Trigonal SrTl2O2 from first principles

The starting structure is a calculated one from the Alexandria database (agm005968371).

Method
Structure relaxed by HSE06+D3 in the program VASP. Relaxed separately: r2SCAN+D3(BJ) (our DFT code), the machine-learned potential MACE-MPA-0+D3(BJ) and r2SCAN+D4 (our DFT code).

Computing times, on virtual CPUs of a shared AMD EPYC server
Method | k-points | One run
HSE06+D3 (VASP) | 4×4×4 | not given
r2SCAN+D3(BJ) (our DFT code) | 8×8×8 | 33 s on 1 CPU
r2SCAN+D4 (our DFT code) | 8×8×8 | 17 s on 1 CPU
HISS (our DFT code) | 5×5×5 | 48 s on 1 CPU
MACE-MPA-0+D3(BJ) | n/a | under 1 s on 1 CPU
One run is the wall time to compute the 5-atom cell from scratch, at fixed geometry with those k-points, plus any analysis of its bands, orbitals and charges, which differs between methods. Semilocal runs correct the energies, forces and stresses of HSE06+D3 (VASP) for a coarse k-mesh, and a single run's time leaves them out.

Spin-orbit coupling is left out of the properties listed below, though the crystal holds Tl. HSE06+D3 (VASP): In tests on layered crystals, this functional mostly had a layer's own lattice within 1%, but put the layers 2 to 3% too far apart. The HSE06+D3 k-mesh is coarse, which can put its gap about 0.05 eV off.

Structure
The crystal is trigonal (R-3m). Its primitive cell in extended XYZ format, in Å:
5
Lattice="-3.6021 0 0 1.8011 -3.1195 0 1.8011 1.0398 9.2615" pbc="T T T"
O -1.801 -1.04 1.431
O 1.801 -1.04 7.831
Sr 0 0 0
Tl 0 0 6.308
Tl 0 -2.08 2.953

Sr has 6 O at 2.52 Å; Tl has 3 O at 2.58 Å.

Stability
At 0 K, rVV10 in our DFT code finds no imaginary vibration at the zone centre.

Properties
Property | Method and value
Band gap (eV) | HSE06+D3 gives 2.42, r2SCAN+D3(BJ) gives 2.02, r2SCAN+D4 gives 2.01
Formation energy (eV/atom) | r2SCAN+D3(BJ) gives −1.655, MACE-MPA-0+D3(BJ) gives −1.636, r2SCAN+D4 gives −1.649
Volume per atom (Å³) | HSE06+D3 gives 20.81, r2SCAN+D3(BJ) gives 20.64, MACE-MPA-0+D3(BJ) gives 22.18, r2SCAN+D4 gives 20.85
Bulk modulus (GPa) | MACE-MPA-0+D3(BJ) gives 23
Harmonic-mean electron mass (m_e) | r2SCAN+D3(BJ) gives 0.266, r2SCAN+D4 gives 0.268
Harmonic-mean hole mass (m_e) | r2SCAN+D3(BJ) gives 0.69, r2SCAN+D4 gives 0.69
Shear modulus (GPa) | MACE-MPA-0+D3(BJ) gives 10